Relaxed structures: In2Al2PAs3

In In2Al2PAs3, a fraction x of the Al atoms was replaced by Ga. Every composition used one cell of 8 atoms with 2 of these sites, and the atoms and the lattice relaxed.

In2Al2PAs3 (Fmm2), relaxed in HSE06 (our DFT code):
{"group": "Fmm2", "cell": {"a": 8.233, "b": 8.259, "c": 11.685}, "sites": [["Al", "8d", 0.2438, 0, 0.498], ["As", "4a", 0, 0, 0.8856], ["As", "8b", 0.25, 0.25, 0.1143], ["In", "8c", 0, 0.2449, 0.2522], ["P", "4a", 0, 0, 0.3854]]}

In2Al2PAs3 (Fmm2), relaxed in PBEsol (our DFT code):
{"group": "Fmm2", "cell": {"a": 8.217, "b": 8.243, "c": 11.639}, "sites": [["Al", "8d", 0.2436, 0, 0.498], ["As", "4a", 0, 0, 0.8857], ["As", "8b", 0.25, 0.25, 0.1143], ["In", "8c", 0, 0.2448, 0.2522], ["P", "4a", 0, 0, 0.3853]]}

In2Al2PAs3 (Fmm2), relaxed in optPBE-vdW (VASP):
{"group": "Fmm2", "cell": {"a": 8.334, "b": 8.366, "c": 11.857}, "sites": [["Al", "8d", 0.2431, 0, 0.4979], ["As", "4a", 0, 0, 0.8864], ["As", "8b", 0.25, 0.25, 0.1135], ["In", "8c", 0, 0.2446, 0.2523], ["P", "4a", 0, 0, 0.3863]]}

In2AlGaPAs3 (Cm), relaxed in HSE06 (our DFT code):
{"group": "Cm", "cell": {"a": 8.229, "b": 8.254, "c": 7.159, "beta": 125.07}, "sites": [["Al", "2a", 0.246, 0.5, 0.0045], ["As", "2a", 0.1148, 0, 0.2301], ["As", "4b", 0.1352, 0.2506, 0.7705], ["Ga", "2a", 0.2579, 0, 0.0034], ["In", "4b", 0.2478, 0.2554, 0.4956], ["P", "2a", 0.1152, 0.5, 0.2299]]}

In2AlGaPAs3 (Cm), relaxed in PBEsol (our DFT code):
{"group": "Cm", "cell": {"a": 8.205, "b": 8.23, "c": 7.133, "beta": 125.1}, "sites": [["Al", "2a", 0.254, 0, 0.9954], ["As", "2a", 0.3847, 0.5, 0.7703], ["As", "4b", 0.3647, 0.2499, 0.2292], ["Ga", "2a", 0.2418, 0.5, 0.9966], ["In", "4b", 0.2523, 0.2445, 0.5045], ["P", "2a", 0.3855, 0, 0.7703]]}

In2AlGaPAs3 (Cm), relaxed in r2SCAN (our DFT code):
{"group": "Cm", "cell": {"a": 8.221, "b": 8.247, "c": 7.157, "beta": 125.05}, "sites": [["Al", "2a", 0.2539, 0, 0.9957], ["As", "2a", 0.3852, 0.5, 0.7705], ["As", "4b", 0.3645, 0.2497, 0.2288], ["Ga", "2a", 0.2422, 0.5, 0.9967], ["In", "4b", 0.2522, 0.2447, 0.5043], ["P", "2a", 0.3855, 0, 0.7709]]}

In2AlGaPAs3 (Cm), relaxed in optPBE-vdW (VASP):
{"group": "Cm", "cell": {"a": 8.343, "b": 8.371, "c": 7.266, "beta": 125.02}, "sites": [["Al", "2a", 0.2544, 0, 0.995], ["As", "2a", 0.3864, 0.5, 0.7707], ["As", "4b", 0.3644, 0.2485, 0.2286], ["Ga", "2a", 0.2415, 0.5, 0.9966], ["In", "4b", 0.2522, 0.2444, 0.5047], ["P", "2a", 0.3844, 0, 0.7711]]}

In2Ga2PAs3 (Fmm2), relaxed in HSE06 (our DFT code):
{"group": "Fmm2", "cell": {"a": 8.228, "b": 8.252, "c": 11.743}, "sites": [["As", "4a", 0, 0, 0.8844], ["As", "8b", 0.25, 0.25, 0.1151], ["Ga", "8d", 0.2438, 0, 0.4981], ["In", "8c", 0, 0.2445, 0.2522], ["P", "4a", 0, 0, 0.3847]]}
